Relaxed structures: LaGaO3

Shear strain was applied to LaGaO3 between [001] and [010]. The strain is the decrease of the right angle between them, in hundredths of a radian. Only the atoms relaxed in the strained cells.

LaGaO3 (Pnma), +1.5% shear strain between [001] and [010], relaxed in HSE06:
{"group": "P2_1/c", "cell": {"a": 5.505, "b": 5.507, "c": 9.464, "beta": 124.71}, "sites": [["Ga", "2a", 0, 0, 0], ["Ga", "2d", 0.5, 0, 0.5], ["La", "4e", 0.2425, 0.5273, 0.2491], ["O", "4e", 0.1827, 0.721, 0.9611], ["O", "4e", 0.239, 0.2214, 0.9614], ["O", "4e", 0.3222, 0.5121, 0.7501]]}

LaGaO3 (Pnma), +1.5% shear strain between [001] and [010], relaxed in PBEsol:
{"group": "P2_1/c", "cell": {"a": 5.501, "b": 5.497, "c": 9.45, "beta": 124.73}, "sites": [["Ga", "2a", 0, 0, 0], ["Ga", "2d", 0.5, 0, 0.5], ["La", "4e", 0.2424, 0.0278, 0.7491], ["O", "4e", 0.181, 0.2201, 0.4602], ["O", "4e", 0.239, 0.7207, 0.4605], ["O", "4e", 0.3235, 0.0118, 0.25]]}

LaGaO3 (Pnma), +1.5% shear strain between [001] and [010], relaxed in r2SCAN:
{"group": "P2_1/c", "cell": {"a": 5.522, "b": 5.501, "c": 9.475, "beta": 124.79}, "sites": [["Ga", "2a", 0, 0, 0], ["Ga", "2d", 0.5, 0, 0.5], ["La", "4e", 0.2438, 0.0203, 0.7492], ["O", "4e", 0.189, 0.2259, 0.4627], ["O", "4e", 0.2359, 0.7264, 0.463], ["O", "4e", 0.3195, 0.0086, 0.2501]]}

LaGaO3 (Pnma), +1.5% shear strain between [001] and [010], relaxed in r2SCAN+D4:
{"group": "P2_1/c", "cell": {"a": 5.51, "b": 5.486, "c": 9.45, "beta": 124.81}, "sites": [["Ga", "2a", 0, 0, 0], ["Ga", "2d", 0.5, 0, 0.5], ["La", "4e", 0.2439, 0.0196, 0.7492], ["O", "4e", 0.1898, 0.2266, 0.4627], ["O", "4e", 0.2353, 0.7272, 0.463], ["O", "4e", 0.3195, 0.0083, 0.2501]]}

LaGaO3 (Pnma), +3% shear strain between [001] and [010], relaxed in HSE06:
{"group": "P2_1/c", "cell": {"a": 5.506, "b": 5.507, "c": 9.397, "beta": 124.13}, "sites": [["Ga", "2a", 0, 0, 0], ["Ga", "2d", 0.5, 0, 0.5], ["La", "4e", 0.2416, 0.5269, 0.2483], ["O", "4e", 0.1826, 0.7213, 0.9609], ["O", "4e", 0.2381, 0.2222, 0.9613], ["O", "4e", 0.3227, 0.512, 0.7502]]}

LaGaO3 (Pnma), +3% shear strain between [001] and [010], relaxed in PBEsol:
{"group": "P2_1/c", "cell": {"a": 5.501, "b": 5.497, "c": 9.382, "beta": 124.16}, "sites": [["Ga", "2a", 0, 0, 0], ["Ga", "2d", 0.5, 0, 0.5], ["La", "4e", 0.2415, 0.0275, 0.7483], ["O", "4e", 0.1807, 0.2202, 0.4599], ["O", "4e", 0.2384, 0.7214, 0.4605], ["O", "4e", 0.3239, 0.0119, 0.25]]}

LaGaO3 (Pnma), +3% shear strain between [001] and [010], relaxed in r2SCAN:
{"group": "P2_1/c", "cell": {"a": 5.523, "b": 5.501, "c": 9.408, "beta": 124.21}, "sites": [["Ga", "2a", 0, 0, 0], ["Ga", "2d", 0.5, 0, 0.5], ["La", "4e", 0.243, 0.0202, 0.7483], ["O", "4e", 0.1886, 0.2259, 0.4625], ["O", "4e", 0.2354, 0.7269, 0.4631], ["O", "4e", 0.3199, 0.0087, 0.2502]]}

LaGaO3 (Pnma), +3% shear strain between [001] and [010], relaxed in r2SCAN+D4:
{"group": "P2_1/c", "cell": {"a": 5.511, "b": 5.486, "c": 9.383, "beta": 124.23}, "sites": [["Ga", "2a", 0, 0, 0], ["Ga", "2d", 0.5, 0, 0.5], ["La", "4e", 0.243, 0.0192, 0.7483], ["O", "4e", 0.1895, 0.2269, 0.4624], ["O", "4e", 0.2344, 0.728, 0.463], ["O", "4e", 0.32, 0.0082, 0.2501]]}

LaGaO3 (Pnma), +4.5% shear strain between [001] and [010], relaxed in HSE06:
{"group": "P2_1/c", "cell": {"a": 5.506, "b": 5.507, "c": 9.329, "beta": 123.55}, "sites": [["Ga", "2a", 0, 0, 0], ["Ga", "2d", 0.5, 0, 0.5], ["La", "4e", 0.2406, 0.5265, 0.2474], ["O", "4e", 0.1824, 0.7217, 0.9605], ["O", "4e", 0.2371, 0.2231, 0.9612], ["O", "4e", 0.3234, 0.5121, 0.7504]]}

LaGaO3 (Pnma), +4.5% shear strain between [001] and [010], relaxed in PBEsol:
{"group": "P2_1/c", "cell": {"a": 5.502, "b": 5.497, "c": 9.315, "beta": 123.58}, "sites": [["Ga", "2a", 0, 0, 0], ["Ga", "2d", 0.5, 0, 0.5], ["La", "4e", 0.2406, 0.0271, 0.7474], ["O", "4e", 0.1804, 0.2205, 0.4596], ["O", "4e", 0.2375, 0.7223, 0.4604], ["O", "4e", 0.3244, 0.012, 0.2501]]}

LaGaO3 (Pnma), +4.5% shear strain between [001] and [010], relaxed in r2SCAN:
{"group": "P2_1/c", "cell": {"a": 5.524, "b": 5.501, "c": 9.34, "beta": 123.63}, "sites": [["Ga", "2a", 0, 0, 0], ["Ga", "2d", 0.5, 0, 0.5], ["La", "4e", 0.242, 0.0197, 0.7474], ["O", "4e", 0.1885, 0.2264, 0.4621], ["O", "4e", 0.2343, 0.728, 0.463], ["O", "4e", 0.3206, 0.0087, 0.2503]]}

LaGaO3 (Pnma), +4.5% shear strain between [001] and [010], relaxed in r2SCAN+D4:
{"group": "P2_1/c", "cell": {"a": 5.512, "b": 5.486, "c": 9.316, "beta": 123.65}, "sites": [["Ga", "2a", 0, 0, 0], ["Ga", "2d", 0.5, 0, 0.5], ["La", "4e", 0.2421, 0.0186, 0.7474], ["O", "4e", 0.1894, 0.2274, 0.462], ["O", "4e", 0.2332, 0.7291, 0.4629], ["O", "4e", 0.3207, 0.0082, 0.2502]]}
